Relaxed structures: ScAlO3

Biaxial strain was applied to ScAlO3 in the (001) plane. Positive strain is tensile. Indices refer to the conventional cell of the ordered crystal (C2/m). The atoms and the rest of the lattice relaxed, so that the only stress is the imposed one.

ScAlO3 (C2/m), -1.5% biaxial strain in the (001) plane, relaxed in LDA (VASP):
{"group": "C2/m", "cell": {"a": 10.693, "b": 2.919, "c": 6.526, "beta": 103.62}, "sites": [["Al", "4i", 0.1595, 0.5, 0.3475], ["O", "4i", 0.0053, 0.5, 0.7881], ["O", "4i", 0.1585, 0, 0.5255], ["O", "4i", 0.2111, 0, 0.1589], ["Sc", "4i", 0.1292, 0, 0.8316]]}

ScAlO3 (C2/m), -0.75% biaxial strain in the (001) plane, relaxed in LDA (VASP):
{"group": "C2/m", "cell": {"a": 10.774, "b": 2.941, "c": 6.511, "beta": 104.31}, "sites": [["Al", "4i", 0.1594, 0.5, 0.3458], ["O", "4i", 0.0062, 0.5, 0.7873], ["O", "4i", 0.1593, 0, 0.5242], ["O", "4i", 0.2107, 0, 0.1579], ["Sc", "4i", 0.129, 0, 0.8293]]}

ScAlO3 (C2/m), +0.75% biaxial strain in the (001) plane, relaxed in LDA (VASP):
{"group": "C2/m", "cell": {"a": 10.938, "b": 2.986, "c": 6.479, "beta": 105.58}, "sites": [["Al", "4i", 0.1591, 0.5, 0.3429], ["O", "4i", 0.0077, 0.5, 0.7855], ["O", "4i", 0.1608, 0, 0.5219], ["O", "4i", 0.2099, 0, 0.1559], ["Sc", "4i", 0.1284, 0, 0.8251]]}

ScAlO3 (C2/m), +1.5% biaxial strain in the (001) plane, relaxed in LDA (VASP):
{"group": "C2/m", "cell": {"a": 11.019, "b": 3.008, "c": 6.462, "beta": 106.17}, "sites": [["Al", "4i", 0.159, 0.5, 0.3416], ["O", "4i", 0.0084, 0.5, 0.7844], ["O", "4i", 0.1616, 0, 0.521], ["O", "4i", 0.2095, 0, 0.155], ["Sc", "4i", 0.128, 0, 0.8232]]}

ScAlO3 (C2/m), +1.5% biaxial strain in the (001) plane, other dimensions held, relaxed in LDA (VASP):
{"group": "C2/m", "cell": {"a": 11.019, "b": 3.008, "c": 6.503, "beta": 105.2}, "sites": [["Al", "4i", 0.1588, 0.5, 0.3442], ["O", "4i", 0.0079, 0.5, 0.7826], ["O", "4i", 0.1619, 0, 0.523], ["O", "4i", 0.2098, 0, 0.1555], ["Sc", "4i", 0.1283, 0, 0.8255]]}
